Crystal record: Mg3Hg3S4Se2 (P3m1)

Mg3Hg3S4Se2 was built from Cd3Zn3S4Se2 (P3m1; itself made from ZnS by substitution) by replacing Zn by Hg, then replacing Cd by Mg.

Method
r2SCAN: meta-GGA DFT (our DFT code), gave the structure
HSE06: hybrid DFT (our DFT code), relaxed for itself
PBEsol: plane-wave DFT (our DFT code), relaxed for itself

Computing times, on virtual CPUs of a shared AMD EPYC server
Method | k-points | One run
r2SCAN (our DFT code) | 7×7×1 | 53 s on 1 CPU
PBEsol (our DFT code) | 7×7×1 | 26 s on 1 CPU
r2SCAN+D3(BJ) (GPAW) | 7×7×1 | not given
HSE06 (our DFT code) | 4×4×1 | 89 s on 1 CPU
B3PW91 (VASP) | 4×4×1 | not given
One run is the wall time to compute the 12-atom cell from scratch, at fixed geometry with those k-points, plus any analysis of its bands, orbitals and charges, which differs between methods. Semilocal runs correct the energies, forces and stresses of HSE06 (our DFT code) and B3PW91 (VASP) for a coarse k-mesh, and a single run's time leaves them out.

Spin-orbit coupling is left out of the properties listed below, though the crystal holds Hg. The formation energy's elemental references include the S8 molecule. The HSE06 k-mesh is coarse, which can put its gap about 0.1 eV off.

Structure
The crystal is trigonal (P3m1). Its primitive cell in POSCAR format:
Mg3Hg3S4Se2
1.0
4.1667 0 0
-2.0834 3.6085 0
0 0 20.3205
S Hg Se Mg
4 3 2 3
Direct
0.3333 0.6667 0.4732
0.6667 0.3333 0.6267
0.3333 0.6667 0.7968
0.6667 0.3333 0.95
0.6667 0.3333 0.1634
0.3333 0.6667 0.347
0.3333 0.6667 0.6701
0.3333 0.6667 0.1109
0.6667 0.3333 0.2941
0.3333 0.6667 0.9832
0.6667 0.3333 0.5053
0.6667 0.3333 0.8294

Properties
Property | r2SCAN | HSE06 | PBEsol
Band gap (eV) | 0.39 | 0.88 | 0.03
Formation energy (eV/atom) | −0.922 | −0.902 | −0.784
Volume per atom (Å³) | 25.46 | 25.45 | 25.07
Bulk modulus (GPa) | n/a | n/a | 54
Harmonic-mean electron mass (m_e) | 0.103 | 0.133 | n/a
Harmonic-mean hole mass (m_e) | 0.25 | 0.31 | n/a

In r2SCAN the gap is direct; the valence edge is mainly Se p. The hybrid B3PW91 in the program VASP disagrees on the band gap, giving 1.22 eV.

Stability
At 0 K, r2SCAN finds no imaginary vibration at the zone centre, though the machine-learned potential PET-OMAD-S+D3(BJ) finds a vibration that is very soft or unstable.